Relaxed structures from a DFT study of interstitial Zn in As2Se3 (P21/c)

They can include metastable forms and reference structures, such as a clean host or a free molecule. Learned potentials proposed many of the starting structures, and made any amorphous part.

A periodic cell (As24Se36Zn, charge +2), relaxed in r2SCAN+rVV10:
61
Lattice="0 9.9959 0 0.1042 0 12.0943 12.9675 0 0.0064" pbc="T T T"
Zn 2.17 9.988 0.026
As 3.869 6.647 0.193
As 8.104 6.725 0.185
As 12.515 6.783 0.178
Se 4.472 8.766 1.154
Se 8.721 8.794 1.211
Se 0.271 8.833 1.318
Se 6.199 1.978 1.465
Se 10.585 2.008 1.488
Se 1.972 2.145 1.46
Se 2.358 5.845 1.923
Se 6.54 5.913 1.891
Se 11.031 5.997 1.918
As 6.027 8.021 2.931
As 10.29 8.09 2.902
As 1.867 7.937 3.002
As 0.381 3.001 3.248
As 4.822 3.006 3.214
As 9.191 3.044 3.197
Se 12.885 0.84 4.202
Se 4.197 0.889 4.189
Se 8.612 0.925 4.199
Se 4.613 7 4.628
Se 8.942 7.016 4.609
Se 0.359 7.035 4.656
Se 1.983 3.792 4.868
Se 6.388 3.772 4.887
Se 10.809 3.793 4.854
As 2.664 1.726 5.879
As 7.078 1.723 5.912
As 11.386 1.717 5.917
As 6.027 8.245 6.222
As 10.333 8.236 6.234
As 1.777 8.252 6.263
Se 2.466 6.184 7.266
Se 6.588 6.166 7.289
Se 11.022 6.187 7.258
Se 4.089 2.942 7.483
Se 8.472 2.94 7.534
Se 12.79 2.967 7.515
Se 8.793 9.029 7.946
Se 4.537 9.135 7.94
Se 0.239 9.077 7.953
As 8.215 6.908 8.942
As 4.069 6.975 8.887
As 12.588 6.955 8.93
As 2.58 2.037 9.134
As 7.121 1.871 9.242
As 11.384 1.936 9.21
Se 6.4 3.966 10.234
Se 2.088 4.132 10.21
Se 10.866 4.041 10.254
Se 2.476 7.841 10.677
Se 6.83 7.941 10.66
Se 11.211 7.981 10.681
Se 4.173 1.144 10.818
Se 8.688 1.157 10.931
Se 12.945 1.198 10.987
As 0.577 3.32 11.934
As 4.905 3.187 11.968
As 9.309 3.22 11.963

A periodic cell (As24Se36Zn), relaxed in r2SCAN+rVV10:
61
Lattice="0 9.9959 0 0.1042 0 12.0943 12.9675 0 0.0064" pbc="T T T"
As 3.677 6.846 0.105
As 7.976 6.801 0.106
As 12.44 6.893 0.08
Se 8.679 8.819 1.204
Se 4.311 8.885 1.19
Se 12.954 8.91 1.236
Se 2.172 2.223 1.321
Se 6.33 2.054 1.448
Se 10.693 1.995 1.46
Se 10.79 5.943 1.743
Se 2.151 5.955 1.816
Se 6.466 5.959 1.82
As 5.877 8.068 2.84
As 10.216 8.041 2.895
As 1.56 8.062 2.859
As 0.709 2.832 3.147
As 9.292 2.973 3.185
As 4.943 3.079 3.181
Zn 12.528 4.943 3.265
Se 4.332 0.946 4.149
Se 8.672 0.88 4.2
Se 0.1 7.036 4.545
Se 4.489 7.01 4.549
Se 8.848 6.985 4.611
Se 0.289 0.505 4.743
Se 2.133 3.793 4.793
Se 6.551 3.823 4.832
Se 10.906 3.668 4.87
As 2.836 1.751 5.907
As 7.148 1.769 5.9
As 11.603 1.542 6.022
As 10.29 8.191 6.208
As 5.837 8.265 6.157
As 1.635 8.252 6.258
Se 6.498 6.233 7.235
Se 2.147 6.079 7.296
Se 10.902 6.123 7.263
Se 4.317 3.06 7.445
Se 8.582 2.97 7.484
Se 12.896 2.963 7.556
Se 4.169 9.069 7.764
Se 0.073 9.004 7.929
Se 8.749 9.078 7.877
As 3.72 6.918 8.888
As 12.501 6.858 8.925
As 8.097 6.985 8.885
As 2.909 2.07 9.147
As 7.166 1.983 9.207
As 11.501 2.004 9.29
Se 2.319 4.192 10.138
Se 6.655 4.104 10.228
Se 10.849 4.109 10.278
Se 2.365 8.033 10.608
Se 6.708 8.039 10.597
Se 11.094 8.001 10.599
Se 4.448 1.248 10.834
Se 8.724 1.178 10.889
Se 0.145 1.293 10.928
As 5.07 3.286 11.913
As 0.812 3.38 11.9
As 9.347 3.213 11.973

A periodic cell (As24Se36Zn, charge +1, atomic moments summing to 0.6 μB), relaxed in r2SCAN+rVV10:
61
Lattice="0 9.9959 0 0.1042 0 12.0943 12.9675 0 0.0064" pbc="T T T"
As 3.701 6.754 0.122
As 7.981 6.771 0.098
As 12.501 6.858 0.078
Se 4.335 8.804 1.185
Se 8.697 8.795 1.164
Se 0.075 8.867 1.211
Se 6.348 1.99 1.434
Se 2.04 2.1 1.392
Se 10.666 2.031 1.467
Se 10.8 5.921 1.734
Se 6.503 5.903 1.828
Se 2.172 5.888 1.864
As 5.921 8.023 2.831
As 1.641 8.02 2.868
As 10.244 8.051 2.85
As 9.153 2.977 3.117
As 4.95 3.027 3.155
As 0.796 2.996 3.254
Zn 12.303 5.016 3.507
Se 4.363 0.902 4.176
Se 8.646 0.887 4.181
Se 12.989 0.876 4.301
Se 4.532 6.971 4.547
Se 8.868 7.032 4.586
Se 0.15 7.097 4.572
Se 6.515 3.792 4.839
Se 2.311 3.832 4.86
Se 10.645 3.816 4.912
As 2.897 1.713 5.933
As 7.118 1.737 5.907
As 11.492 1.736 5.946
As 5.876 8.238 6.144
As 10.281 8.265 6.189
As 1.854 8.293 6.324
Se 6.523 6.204 7.23
Se 10.95 6.225 7.249
Se 2.214 6.1 7.285
Se 4.296 2.966 7.512
Se 8.517 2.957 7.511
Se 12.886 3.001 7.496
Se 4.173 9.051 7.739
Se 0.211 9.117 7.904
Se 8.738 9.091 7.883
As 3.787 6.856 8.935
As 8.115 6.982 8.877
As 12.56 6.977 8.89
As 7.167 1.91 9.248
As 2.838 2.011 9.215
As 11.474 2.011 9.238
Se 6.587 4.046 10.212
Se 10.883 4.131 10.226
Se 2.271 4.152 10.194
Se 2.41 7.97 10.622
Se 6.717 8.017 10.591
Se 11.151 8.017 10.611
Se 4.356 1.194 10.911
Se 8.78 1.166 10.891
Se 13.04 1.243 10.911
As 5.063 3.244 11.931
As 9.369 3.237 11.921
As 0.724 3.314 11.914

A periodic cell (As24Se36Zn, charge +2), relaxed in r2SCAN+rVV10:
61
Lattice="0 9.9959 0 0.1042 0 12.0943 12.9675 0 0.0064" pbc="T T T"
As 8.12 6.714 0.126
As 12.351 6.673 0.115
As 3.784 6.832 0.12
Se 12.908 8.767 1.134
Se 4.66 8.893 1.116
Se 8.749 8.777 1.161
Se 10.578 1.944 1.483
Se 1.988 2.109 1.503
Se 6.235 2.077 1.477
Se 6.58 5.919 1.863
Se 10.849 5.867 1.861
Se 2.35 6.021 1.886
Zn 2.975 0.073 2.47
As 1.479 8.046 2.794
As 6.161 8.021 2.933
As 10.274 7.99 2.869
As 0.424 3.015 3.191
As 9.196 3.011 3.193
As 4.886 3.103 3.226
Se 8.611 0.901 4.218
Se 12.899 0.872 4.181
Se 4.315 0.972 4.333
Se 8.876 6.983 4.6
Se 0.258 7.101 4.64
Se 4.614 7.109 4.563
Se 10.794 3.792 4.841
Se 1.972 3.882 4.845
Se 6.456 3.82 4.894
As 11.368 1.724 5.901
As 7.161 1.782 5.959
As 2.58 1.87 5.957
As 10.294 8.244 6.173
As 1.733 8.307 6.228
As 6.017 8.282 6.217
Se 11.087 6.189 7.14
Se 2.38 6.226 7.215
Se 6.605 6.197 7.222
Se 12.792 2.922 7.508
Se 4.05 3.008 7.515
Se 8.553 3.023 7.545
Se 8.836 9.037 7.934
Se 0.197 9.096 7.938
Se 4.486 9.124 7.92
As 8.21 6.901 8.88
As 12.579 6.944 8.879
As 3.928 6.996 8.914
As 11.392 1.847 9.208
As 7.108 1.999 9.235
As 2.691 1.953 9.251
Se 2.017 4.065 10.218
Se 6.528 4.112 10.248
Se 10.985 3.981 10.3
Se 6.847 7.95 10.602
Se 11.089 7.885 10.577
Se 2.478 8.01 10.625
Se 12.97 1.049 10.879
Se 8.646 1.175 10.911
Se 4.318 1.25 10.898
As 0.442 3.182 11.828
As 4.965 3.308 11.933
As 9.335 3.2 11.972

A periodic cell (As24Se36Zn, charge +1, atomic moments summing to 0.6 μB), relaxed in r2SCAN+rVV10:
61
Lattice="0 9.9959 0 0.1042 0 12.0943 12.9675 0 0.0064" pbc="T T T"
As 8.015 6.705 0.139
As 12.359 6.699 0.103
As 3.726 6.748 0.15
Se 0.172 8.827 1.15
Se 4.354 8.807 1.19
Se 8.674 8.782 1.177
Se 6.239 1.999 1.475
Se 1.913 2.068 1.477
Se 10.586 2.104 1.505
Se 10.924 5.775 1.729
Se 2.2 5.917 1.879
Se 6.511 5.91 1.883
Zn 11.466 0.016 2.583
As 10.143 7.935 2.833
As 1.691 8.025 2.916
As 5.921 8.041 2.868
As 4.839 3.041 3.184
As 9.09 3.043 3.213
As 0.545 3.094 3.205
Se 4.247 0.931 4.202
Se 8.565 0.912 4.205
Se 12.966 0.967 4.34
Se 4.534 7.02 4.598
Se 0.211 7.054 4.579
Se 8.785 7.102 4.668
Se 2.091 3.84 4.891
Se 6.41 3.823 4.855
Se 10.671 3.876 4.86
As 2.784 1.797 5.943
As 7.019 1.768 5.924
As 11.26 1.858 5.975
As 1.625 8.255 6.211
As 5.93 8.257 6.201
As 10.263 8.287 6.23
Se 2.25 6.19 7.237
Se 6.609 6.198 7.228
Se 10.935 6.218 7.232
Se 4.161 3.024 7.548
Se 8.431 2.972 7.528
Se 12.731 2.997 7.532
Se 0.118 9.11 7.922
Se 4.42 9.067 7.931
Se 8.75 9.088 7.956
As 3.838 6.936 8.902
As 8.16 6.951 8.921
As 12.494 6.987 8.914
As 7.045 1.901 9.234
As 11.339 1.937 9.252
As 2.745 1.984 9.252
Se 2.152 4.107 10.238
Se 10.745 4.091 10.198
Se 6.511 4.033 10.251
Se 6.733 7.942 10.633
Se 2.45 7.966 10.625
Se 11.065 7.968 10.638
Se 4.29 1.179 10.928
Se 8.639 1.163 10.91
Se 12.925 1.211 10.919
As 9.175 3.293 11.84
As 0.618 3.278 11.937
As 4.953 3.228 11.965

A periodic cell (As24Se36Zn, charge +1, atomic moments summing to 0.6 μB), relaxed in r2SCAN+rVV10:
61
Lattice="0 9.9959 0 0.1042 0 12.0943 12.9675 0 0.0064" pbc="T T T"
As 8.087 6.774 0.111
As 3.876 6.725 0.232
As 12.437 6.686 0.152
Se 0.12 8.762 1.162
Se 8.774 8.816 1.152
Se 4.4 8.856 1.17
Se 1.979 2.001 1.466
Se 10.583 2.005 1.461
Se 6.299 2.067 1.463
Se 10.881 5.887 1.845
Se 6.528 5.99 1.829
Se 2.323 5.911 1.884
As 10.312 8.014 2.836
As 1.703 8.053 2.834
As 6.004 8.128 2.839
As 0.539 2.977 3.176
As 9.2 3.045 3.179
As 4.878 3.062 3.175
Se 4.311 0.923 4.143
Se 8.604 0.931 4.175
Se 12.906 0.86 4.178
Se 8.875 6.995 4.535
Se 0.313 6.984 4.55
Se 4.631 7.057 4.556
Se 6.445 3.831 4.848
Se 10.789 3.794 4.845
Se 2.084 3.778 4.852
As 2.777 1.717 5.855
As 11.399 1.73 5.883
As 7.099 1.778 5.896
As 1.776 8.125 6.112
As 10.274 8.2 6.143
As 6.029 8.238 6.176
Se 2.377 6.104 7.217
Se 6.641 6.176 7.223
Se 10.958 6.152 7.193
Se 4.253 2.905 7.405
Se 12.825 2.921 7.507
Se 8.505 3.003 7.498
Se 0.095 9.008 7.764
Se 4.467 9.067 7.889
Se 8.818 9.077 7.882
As 3.959 6.925 8.864
As 12.514 6.876 8.885
As 8.211 6.967 8.893
As 11.358 1.95 9.184
As 7.109 1.986 9.222
As 2.916 2.082 9.25
Zn 1.636 0.003 9.488
Se 6.521 4.111 10.219
Se 10.852 4.059 10.224
Se 2.112 4.231 10.397
Se 2.452 7.873 10.576
Se 11.144 7.902 10.613
Se 6.81 8.008 10.598
Se 4.379 1.225 10.908
Se 8.662 1.19 10.9
Se 12.887 1.154 10.939
As 9.313 3.242 11.945
As 0.681 3.275 12.004
As 5.017 3.301 11.958

A periodic cell (As24Se36Zn), relaxed in r2SCAN+rVV10:
61
Lattice="0 9.9959 0 0.1042 0 12.0943 12.9675 0 0.0064" pbc="T T T"
As 3.619 6.816 0.017
As 12.621 6.831 0.045
As 8.315 6.745 0.07
Se 4.46 8.791 1.087
Se 8.936 8.76 1.189
Se 0.108 8.859 1.243
Se 10.526 1.994 1.545
Se 6.146 2.038 1.583
Se 1.867 2.119 1.551
Se 6.708 5.822 1.659
Se 11.11 5.847 1.751
Se 2.211 5.931 1.804
As 6.007 7.871 2.667
As 10.614 7.932 2.773
As 1.739 8.046 2.859
As 4.781 3.031 3.326
As 9.123 3.016 3.25
As 0.412 3.069 3.263
Se 8.514 0.871 4.221
Se 12.894 0.906 4.243
Se 4.045 0.889 4.309
Se 4.577 6.73 4.265
Se 9.2 6.821 4.416
Se 0.387 7.015 4.599
Se 6.327 3.785 5.003
Se 10.656 3.75 4.964
Se 1.959 3.891 4.958
As 6.461 7.631 5.582
As 7.092 1.737 5.967
As 11.337 1.675 5.964
As 2.529 1.854 6.054
As 10.433 8.078 6.076
Zn 5.393 9.702 6.139
As 1.757 8.298 6.185
Se 11.06 6.102 7.251
Se 2.499 6.319 7.273
Se 6.089 6.22 7.483
Se 8.42 2.894 7.642
Se 12.688 2.905 7.604
Se 4.019 3.029 7.603
Se 8.701 8.882 7.643
Se 0.161 9.106 7.845
Se 4.161 9.576 8.193
As 8.078 6.855 8.772
As 12.631 6.979 8.87
As 3.933 7.341 8.97
As 11.327 1.858 9.336
As 6.935 1.949 9.365
As 2.656 2.011 9.368
Se 10.682 3.996 10.267
Se 6.465 4.113 10.345
Se 2.066 4.176 10.323
Se 6.966 7.962 10.613
Se 11.202 7.976 10.568
Se 2.242 8.127 10.715
Se 8.494 1.121 11.023
Se 12.922 1.199 11.022
Se 4.257 1.312 11.044
As 9.205 3.187 12.022
As 0.556 3.303 12.008
As 4.901 3.356 12.079

A periodic cell (As24Se36Zn), relaxed in r2SCAN+rVV10:
61
Lattice="0 9.9959 0 0.1042 0 12.0943 12.9675 0 0.0064" pbc="T T T"
As 12.64 6.64 0.205
As 8.223 6.797 0.202
As 4.407 6.29 0.401
Se 8.947 8.88 1.145
Se 0.496 8.758 1.183
Se 4.622 9.042 1.216
Se 6.013 2.429 1.445
Se 1.812 2.109 1.465
Se 10.357 2.122 1.516
Se 2.688 5.788 2.04
Se 11.116 6.03 1.96
Se 6.717 6.076 1.999
As 2.215 8.024 2.881
As 10.475 8.181 2.879
As 6.115 8.318 2.867
As 0.333 3.065 3.176
As 8.927 3.132 3.215
As 4.608 3.156 3.249
Se 12.691 0.931 4.133
Se 4.102 0.964 4.149
Se 8.339 1.001 4.175
Se 0.591 7.133 4.539
Se 4.772 7.178 4.606
Se 9.064 7.167 4.572
Se 1.83 3.79 4.923
Se 10.526 3.833 4.898
Se 6.168 3.897 4.974
As 2.526 1.684 5.85
As 11.171 1.74 5.862
As 6.836 1.806 5.918
As 1.956 8.198 6.268
As 6.154 8.344 6.265
As 10.507 8.264 6.253
Se 2.636 6.07 7.156
Se 11.102 6.147 7.195
Se 6.916 6.238 7.172
Se 12.565 2.882 7.536
Se 3.865 2.744 7.59
Se 8.27 2.937 7.573
Se 0.377 8.94 7.983
Se 9.007 9.104 7.986
Se 4.655 9.03 8.05
As 4.277 6.756 8.806
As 12.73 6.787 8.871
As 8.395 6.968 8.939
As 2.317 1.657 9.157
As 11.133 1.898 9.253
As 6.823 2.03 9.319
Se 1.851 3.848 10.086
Se 10.644 4.05 10.228
Se 6.367 4.24 10.235
Se 6.929 7.96 10.646
Se 2.708 6.985 10.678
Se 11.361 7.789 10.65
Se 3.823 0.848 10.8
Se 12.639 1.077 11.002
Se 8.372 1.241 10.997
Zn 2.427 9.162 11.659
As 0.432 3.183 11.902
As 4.709 3.661 11.903
As 9.089 3.318 11.963

A periodic cell (As24Se36Zn, charge +2), relaxed in r2SCAN+rVV10:
61
Lattice="0 9.9959 0 0.1042 0 12.0943 12.9675 0 0.0064" pbc="T T T"
As 3.722 6.716 0.148
As 7.952 6.683 0.131
As 12.353 6.822 0.143
Se 8.516 8.776 1.148
Se 0.273 8.885 1.122
Se 4.341 8.785 1.178
Se 6.245 1.956 1.482
Se 1.905 2.06 1.478
Se 10.614 2.125 1.509
Se 2.187 5.907 1.883
Se 6.457 5.881 1.882
Se 10.914 6.026 1.912
Zn 11.562 0.075 2.478
As 10.054 8.059 2.816
As 1.758 8.012 2.947
As 5.87 8.005 2.884
As 4.861 3.018 3.194
As 9.061 3.037 3.202
As 0.549 3.087 3.221
Se 4.279 0.905 4.216
Se 8.565 0.893 4.184
Se 12.931 0.957 4.332
Se 4.483 6.992 4.619
Se 0.213 7.099 4.581
Se 8.833 7.11 4.66
Se 6.452 3.805 4.845
Se 2.112 3.806 4.893
Se 10.624 3.887 4.85
As 7.03 1.738 5.904
As 2.819 1.769 5.958
As 11.217 1.874 5.967
As 1.618 8.277 6.231
As 5.901 8.255 6.19
As 10.304 8.311 6.256
Se 2.204 6.192 7.237
Se 6.684 6.197 7.158
Se 10.942 6.226 7.238
Se 8.458 2.937 7.505
Se 4.209 3.017 7.538
Se 12.691 3.01 7.522
Se 4.431 9.035 7.948
Se 0.09 9.119 7.936
Se 8.767 9.105 7.964
As 3.81 6.899 8.895
As 8.177 6.952 8.896
As 12.492 6.993 8.936
As 7.066 1.86 9.207
As 2.777 1.988 9.236
As 11.324 1.961 9.257
Se 2.192 4.1 10.249
Se 10.661 4.075 10.23
Se 6.651 3.991 10.302
Se 2.449 7.945 10.62
Se 6.692 7.897 10.595
Se 11.051 8.01 10.652
Se 8.64 1.066 10.882
Se 4.328 1.18 10.909
Se 12.947 1.249 10.903
As 9.07 3.202 11.833
As 0.634 3.299 11.941
As 4.997 3.207 11.974

A periodic cell (As48Se72Zn, charge +2), relaxed in r2SCAN+rVV10:
121
Lattice="0.1042 9.9959 12.0943 -0.1042 9.9959 -12.0943 -12.9675 9.9959 -0.0064" pbc="T T T"
Se -2.521 12.025 -10.637
Se -6.439 15.905 -10.238
As -11.359 18.029 -9.255
As -3.935 13.026 -8.916
Se -4.513 10.906 -7.916
Se -0.206 10.902 -7.934
Se -12.756 17.025 -7.513
Se -8.444 17.025 -7.531
Se -6.673 13.794 -7.236
Se -2.373 13.807 -7.237
As -6.014 11.743 -6.184
As -1.721 11.737 -6.222
As -10.377 21.731 -6.243
As -2.733 8.257 -5.916
As -11.337 18.248 -5.937
As -7.044 18.262 -5.949
Se -2.075 6.206 -4.864
Se -10.653 16.198 -4.88
Se -6.471 16.202 -4.857
Se -2.052 16.187 -4.882
Se -8.96 12.971 -4.594
Se -4.615 12.98 -4.587
Se -0.331 12.989 -4.608
Se -8.994 22.979 -4.62
Se -4.234 9.095 -4.184
Se -12.848 19.087 -4.209
Se -8.551 19.141 -4.222
Se -4.246 19.068 -4.198
As -9.032 16.987 -3.282
As -4.812 6.975 -3.185
As -0.49 6.978 -3.214
As -4.838 16.952 -3.209
As -0.498 16.965 -3.191
As -10.5 22.053 -2.978
As -10.357 11.967 -2.853
As -6.026 11.972 -2.859
As -1.728 11.968 -2.903
As -6.003 21.921 -2.866
Se -2.31 4.096 -1.862
Se -10.949 14.089 -1.87
Se -6.607 14.09 -1.863
Se -2.248 14.066 -1.853
Se -10.994 24.144 -1.895
Se -6.226 7.976 -1.464
Se -1.848 8.023 -1.455
Se -10.589 17.857 -1.459
Se -6.223 17.975 -1.481
Se -1.92 17.962 -1.473
Se -8.906 21.154 -1.3
Se -0.149 1.2 -1.171
Se -8.777 11.193 -1.188
Se -4.449 11.193 -1.187
Se -4.454 21.188 -1.174
Se -0.149 11.221 -1.134
As -12.501 23.328 -0.168
As -3.811 3.258 -0.136
As -8.128 13.242 -0.144
As -3.808 13.243 -0.14
As -12.459 13.251 -0.146
As -8.195 23.2 -0.126
Zn -10.806 19.995 -0.006
As -4.833 6.747 0.131
As -0.449 6.796 0.121
As -4.835 16.754 0.134
As -0.516 16.755 0.137
As -9.153 26.741 0.134
As -9.11 16.663 0.156
Se -8.495 18.774 1.128
Se -8.496 8.804 1.165
Se -4.19 8.809 1.168
Se -4.195 18.804 1.182
Se -12.834 28.8 1.174
Se -12.705 18.837 1.289
Se -6.795 21.974 1.449
Se -11.022 22.134 1.447
Se -11.064 12.025 1.454
Se -6.724 12.035 1.466
Se -2.421 12.022 1.475
Se -6.395 15.93 1.847
Se -1.919 5.986 1.864
Se -10.618 15.848 1.883
Se -2.037 15.908 1.857
Se -10.664 25.902 1.857
As -6.928 8.034 2.836
As -2.641 8.075 2.86
As -6.915 18.029 2.897
As -2.618 18.026 2.853
As -11.112 17.938 2.967
As -12.491 13.026 3.165
As -8.146 13.031 3.185
As -3.806 13.045 3.203
As -8.153 23.019 3.208
As -12.579 23.006 3.269
Se -8.736 10.905 4.161
Se -4.397 10.928 4.192
Se -0.093 10.856 4.216
Se -8.763 20.905 4.196
Se -4.004 7.023 4.572
Se -12.617 17.013 4.608
Se -8.313 17.008 4.601
Se -4.029 17.018 4.581
Se -10.931 13.802 4.851
Se -6.592 13.808 4.875
Se -2.173 13.795 4.851
Se -10.958 23.794 4.867
As -1.6 11.736 5.943
As -5.928 11.753 5.901
As -10.274 21.744 5.923
As -2.611 8.247 6.187
As -11.234 18.261 6.231
As -6.923 18.259 6.216
Se -10.576 16.194 7.231
Se -6.27 16.189 7.231
Se -4.536 12.979 7.516
Se -0.2 12.971 7.525
Se -12.771 19.091 7.92
Se -8.438 19.093 7.928
As -9.016 16.969 8.917
As -1.612 11.966 9.252
Se -6.621 14.014 10.224
Se -10.444 17.97 10.627

A periodic cell (As48Se72Zn), relaxed in r2SCAN+rVV10:
121
Lattice="0.1042 9.9959 12.0943 -0.1042 9.9959 -12.0943 -12.9675 9.9959 -0.0064" pbc="T T T"
Se -2.434 12.031 -10.643
Se -6.558 15.926 -10.243
As -11.483 17.944 -9.202
As -3.81 13.012 -8.891
Se -4.414 10.906 -7.886
Se -12.857 16.831 -7.513
Se -8.533 16.993 -7.501
Se -12.974 20.467 -7.424
Se -2.185 13.689 -7.213
Se -6.614 13.791 -7.238
As -5.951 11.747 -6.183
As -10.406 21.681 -6.157
As -1.539 11.532 -6.057
As -2.741 8.163 -5.883
As -11.533 18.195 -5.942
As -7.146 18.253 -5.918
Se -6.473 16.204 -4.869
Se -2.123 16.211 -4.888
Se -2.178 6.094 -4.801
Se -10.827 16.136 -4.831
Se -8.867 12.943 -4.626
Se -4.572 12.991 -4.588
Se -8.968 23.003 -4.584
Se -0.231 12.965 -4.511
Se -0.057 8.975 -4.183
Se -4.283 9.066 -4.197
Se -8.683 19.087 -4.229
Se -4.315 19.095 -4.185
As -0.558 6.845 -3.173
As -4.919 6.973 -3.189
As -9.248 16.958 -3.221
As -4.905 16.972 -3.195
As -0.566 16.958 -3.187
As -10.285 11.971 -2.894
As -5.987 11.995 -2.864
As -10.337 21.989 -2.854
As -1.678 12.006 -2.818
As -6.03 21.976 -2.843
Se -10.865 14.117 -1.968
Se -2.311 4.081 -1.862
Se -6.559 14.108 -1.859
Se -2.27 14.115 -1.804
Se -10.911 24.092 -1.81
Se -6.352 8.011 -1.488
Se -1.944 7.978 -1.475
Se -10.629 18.001 -1.48
Se -6.282 17.995 -1.462
Se -1.959 18.004 -1.475
Se -0.074 1.254 -1.174
Se -8.718 11.208 -1.217
Se -4.43 11.199 -1.188
Se -8.755 21.193 -1.187
Se -4.459 21.173 -1.176
Se -0.125 11.197 -1.148
As -12.368 13.341 -0.208
As -8.113 13.266 -0.155
As -3.79 3.225 -0.127
As -3.803 13.24 -0.112
As -12.435 23.234 -0.104
As -8.109 23.231 -0.122
As -4.979 6.775 0.112
As -0.492 6.857 0.088
As -9.201 16.805 0.1
As -4.877 16.768 0.134
As -0.571 16.769 0.132
As -9.244 26.741 0.136
Se -8.644 8.808 1.196
Se -4.306 8.829 1.164
Se -8.55 18.84 1.188
Se -4.224 18.8 1.218
Se -12.867 18.885 1.178
Se -12.91 28.797 1.221
Se -10.909 12.202 1.341
Se -6.754 12.026 1.473
Se -2.414 11.991 1.483
Se -11.028 22.005 1.488
Se -6.685 22.014 1.466
Se -2.15 6 1.774
Se -10.737 15.942 1.83
Se -6.412 15.905 1.833
Se -2.095 15.88 1.828
Se -10.762 25.861 1.835
As -6.98 18.017 2.846
As -11.24 18.102 2.793
As -7.066 8.039 2.864
As -2.755 8.123 2.855
As -2.652 17.98 2.883
As -12.416 12.873 3.14
As -8.16 13.028 3.212
As -3.819 13.007 3.204
As -12.432 23.022 3.209
As -8.086 23.016 3.191
Zn -0.412 5.091 3.323
Se -8.751 10.902 4.201
Se -4.423 10.896 4.207
Se -0.056 10.907 4.206
Se -8.671 20.89 4.172
Se -12.774 17.237 4.531
Se -4.086 7.04 4.583
Se -8.401 16.994 4.561
Se -4.071 16.97 4.6
Se -10.958 13.736 4.817
Se -6.565 13.797 4.868
Se -2.243 13.784 4.868
Se -10.857 23.781 4.879
As -1.585 11.739 5.92
As -5.939 11.753 5.932
As -10.184 21.723 5.894
As -2.699 8.279 6.193
As -7.016 18.216 6.172
As -11.228 18.246 6.264
Se -10.688 16.123 7.211
Se -6.381 16.173 7.239
Se -4.518 12.973 7.518
Se -0.181 12.956 7.513
Se -8.585 19.037 7.877
Se -12.792 19.079 7.918
As -9.131 16.91 8.906
As -1.57 11.958 9.257
Se -6.484 14.096 10.263
Se -10.526 17.968 10.614

A periodic cell (As48Se72Zn, charge +1, atomic moments summing to 0.6 μB), relaxed in r2SCAN+rVV10:
121
Lattice="0.1042 9.9959 12.0943 -0.1042 9.9959 -12.0943 -12.9675 9.9959 -0.0064" pbc="T T T"
Se -2.495 11.979 -10.61
Se -6.483 15.901 -10.238
As -11.373 18.03 -9.241
As -3.899 13.011 -8.898
Se -4.488 10.902 -7.889
Se -0.17 10.911 -7.883
Se -12.778 17.019 -7.515
Se -8.459 17.024 -7.505
Se -6.635 13.814 -7.216
Se -2.34 13.82 -7.231
As -5.998 11.754 -6.173
As -1.684 11.774 -6.175
As -10.333 21.767 -6.171
As -2.736 8.264 -5.916
As -11.378 18.258 -5.924
As -7.066 18.274 -5.913
Se -2.083 6.216 -4.862
Se -10.743 16.208 -4.862
Se -6.392 16.225 -4.863
Se -2.077 16.23 -4.869
Se -4.606 12.984 -4.567
Se -0.29 13.008 -4.572
Se -8.931 22.994 -4.572
Se -8.882 13.025 -4.543
Se -4.26 9.103 -4.199
Se -12.89 19.118 -4.209
Se -8.58 19.098 -4.188
Se -4.246 19.129 -4.132
As -4.842 6.982 -3.204
As -0.507 7.007 -3.206
As -9.15 16.973 -3.207
As -4.834 16.994 -3.175
As -0.508 16.989 -3.187
As -6.003 11.948 -2.853
As -1.698 11.982 -2.867
As -10.317 12.001 -2.839
As -10.329 21.981 -2.846
As -6.008 21.97 -2.821
Se -2.314 14.103 -1.873
Se -10.916 24.104 -1.852
Se -2.266 4.083 -1.82
Se -10.928 14.107 -1.839
Se -6.524 14.071 -1.81
Se -6.266 7.985 -1.486
Se -1.934 7.989 -1.483
Se -10.533 17.992 -1.473
Se -1.916 17.991 -1.46
Se -6.249 17.98 -1.449
Se -0.104 1.183 -1.183
Se -8.754 11.205 -1.173
Se -4.417 11.157 -1.187
Se -0.134 11.228 -1.173
Se -8.767 21.205 -1.167
Se -4.434 21.192 -1.164
As -3.861 13.261 -0.219
As -3.775 3.253 -0.099
As -12.45 13.236 -0.128
As -8.096 13.245 -0.113
As -12.436 23.281 -0.142
As -8.107 23.257 -0.119
As -4.897 6.71 0.096
As -0.53 6.715 0.068
As -9.142 16.761 0.126
As -4.839 16.759 0.146
As -0.518 16.764 0.139
As -9.176 26.749 0.127
Se -12.719 18.825 1.129
Se -8.533 8.807 1.178
Se -4.244 8.778 1.169
Se -8.504 18.811 1.186
Se -4.189 18.811 1.186
Se -12.837 28.809 1.183
Se -11.039 12.022 1.472
Se -6.717 12.005 1.486
Se -2.342 12.118 1.513
Se -11.043 22.045 1.477
Se -6.711 22.016 1.475
Se -1.959 5.76 1.681
Se -10.68 15.911 1.835
Se -6.355 15.907 1.861
Se -2.036 15.916 1.855
Se -10.683 25.906 1.859
Zn -1.462 9.982 2.58
As -2.787 7.9 2.822
As -6.966 8.032 2.849
As -11.186 18.009 2.89
As -6.934 18.025 2.861
As -2.614 18.036 2.856
As -12.453 13.024 3.195
As -8.121 13.028 3.21
As -3.851 13.035 3.238
As -8.097 23.039 3.201
As -12.403 23.082 3.213
Se -8.705 10.916 4.213
Se -4.363 10.9 4.231
Se -8.685 20.923 4.209
Se 0.006 10.959 4.331
Se -8.351 17.013 4.578
Se -4.024 17.027 4.579
Se -12.673 17.056 4.565
Se -4.117 7.099 4.689
Se -10.876 13.815 4.861
Se -6.525 13.818 4.862
Se -2.257 13.864 4.874
Se -10.854 23.813 4.9
As -5.908 11.778 5.949
As -1.681 11.85 5.999
As -10.147 21.771 5.959
As -2.643 8.306 6.227
As -6.955 18.249 6.178
As -11.267 18.257 6.194
Se -10.628 16.199 7.227
Se -6.306 16.196 7.221
Se -4.502 12.999 7.541
Se -0.229 13.006 7.55
Se -12.78 19.109 7.905
Se -8.467 19.095 7.9
As -9.055 16.977 8.899
As -1.609 11.947 9.286
Se -6.486 14.101 10.262
Se -10.462 17.99 10.623
